Relaxed structures: SrAl2TiO6

In SrAl2TiO6, every Ti atom was replaced by Zr, Sn, Hf or Pb. Each began in the structure of SrAl2TiO6, and the atoms and the lattice relaxed within its symmetry.

SrAl2HfO6 (Imm2), held on the lattice of SrAl2TiO6, relaxed in PBE (GPAW):
{"group": "Imm2", "cell": {"a": 5.435, "b": 7.486, "c": 5.149}, "sites": [["Al", "4d", 0, 0.2573, 0.5003], ["Hf", "2a", 0, 0, 0.961], ["O", "2a", 0, 0, 0.3617], ["O", "2b", 0, 0.5, 0.5617], ["O", "8e", 0.2243, 0.1947, 0.7766], ["Sr", "2b", 0, 0.5, 0.0084]]}
